Crystal record: ScPd2Ga (P63/mmc)

The starting structure is a calculated one from the Alexandria database (agm002314059).

Method
r2SCAN: meta-GGA DFT (our DFT code), gave the structure
HSE06: hybrid DFT (our DFT code), relaxed for itself
PBEsol: plane-wave DFT (our DFT code), relaxed for itself

Computing times, on virtual CPUs of a shared Intel Xeon server
Method | k-points | One run
r2SCAN (our DFT code) | 10×10×5 | 66 s on 1 CPU
PBEsol (our DFT code) | 10×10×5 | 40 s on 1 CPU
mBEEF (VASP) | 10×10×5 | not given
r2SCAN+D3(BJ)-ATM (our DFT code) | 10×10×5 | 31 s on 1 CPU
HSEsol (our DFT code) | 8×8×4 | 57 s on 6 CPUs
HSE06 (our DFT code) | 8×8×4 | 59 s on 6 CPUs
PBEsol+DMFT (w2dynamics) | 10×10×4 | not given
One run is the wall time to compute the 8-atom cell from scratch, at fixed geometry with those k-points, plus any analysis of its bands, orbitals and charges, which differs between methods. DMFT's k-points and times are for primitive cells, which can have fewer atoms, and one run covers its bands and all the iterations of its loop.

The resistivity is only the part that phonons cause in a perfect, ordered crystal, by the Boltzmann equation with harmonic phonons and no thermal expansion. In tests, half of 74 compounds measured 1.1 to 2 times r2SCAN's value, or 1.2 to 2.1 times PBEsol's, in part from their defects. A quarter measured more, carbides often several times as much, and a few about a third less than was computed. The mean over directions is the inverse of the mean conductivity, and is near a polycrystal's value. HSE06 tends to make a metal's bands too wide and its moments too large, so a GGA is often nearer to measurement.

Structure
The crystal is hexagonal, P63/mmc (No. 194), with a = 4.273 Å, c = 8.582 Å. Its sites are Sc 2c (1/3, 2/3, 1/4); Ga 2a (0, 0, 0); Pd 4f (2/3, 1/3, 0.086).

Properties
Formation energy (eV/atom): r2SCAN gives −0.879, HSE06 gives −1.004, PBEsol gives −0.860
Volume per atom (Å³): r2SCAN gives 16.97, HSE06 gives 17.07, PBEsol gives 16.64
Resistivity from phonons at 300 K (mean over directions), in μΩ cm: r2SCAN gives 23.6, PBEsol gives 22.9
Bulk modulus (GPa): PBEsol gives 137

It has no band gap in r2SCAN. It has none in HSEsol or HSE06 either. Dynamical mean-field theory (PBEsol+DMFT in w2dynamics; U = 5.1 eV and J = 0.7 eV on Pd d) describes the paramagnet at 600 K. Such results depend on U and J. The paramagnet is a Fermi liquid. It has a mass enhancement of 1.0 and no large unscreened d moment.

Experiment
A sample of this composition has been made, with a cell that fits Fm-3m (Authors not shown, Z. Naturforsch. B, znb-2017-0084, 2017).

Stability
At 0 K, r2SCAN finds no imaginary vibration in a supercell of 256 atoms.